Relaxed structures: SnGe3Se4

In SnGe3Se4, every Se atom was replaced by O, S or Te. Each began in the structure of SnGe3Se4, and the atoms and the lattice relaxed within its symmetry.

SnGe3Se4 (Pm), relaxed in LDA (GPAW):
{"group": "Pm", "cell": {"a": 4.242, "b": 3.891, "c": 10.832, "beta": 90.49}, "sites": [["Ge", "1a", 0.6139, 0, 0.3828], ["Ge", "1b", 0.1066, 0.5, 0.1272], ["Ge", "1b", 0.3878, 0.5, 0.6148], ["Se", "1a", 0.5015, 0, 0.1475], ["Se", "1a", 0.9902, 0, 0.6345], ["Se", "1b", 0.0071, 0.5, 0.3567], ["Se", "1b", 0.4738, 0.5, 0.8474], ["Sn", "1a", 0.9191, 0, 0.8891]]}

SnGe3S4 (Pm), relaxed in LDA (GPAW):
{"group": "Pm", "cell": {"a": 4.124, "b": 3.715, "c": 10.405, "beta": 90.3}, "sites": [["Ge", "1a", 0.6261, 0, 0.3851], ["Ge", "1b", 0.1199, 0.5, 0.129], ["Ge", "1b", 0.3774, 0.5, 0.613], ["S", "1a", 0.5008, 0, 0.1525], ["S", "1a", 0.9948, 0, 0.6358], ["S", "1b", 0.0053, 0.5, 0.3543], ["S", "1b", 0.4712, 0.5, 0.8427], ["Sn", "1a", 0.9044, 0, 0.8876]]}
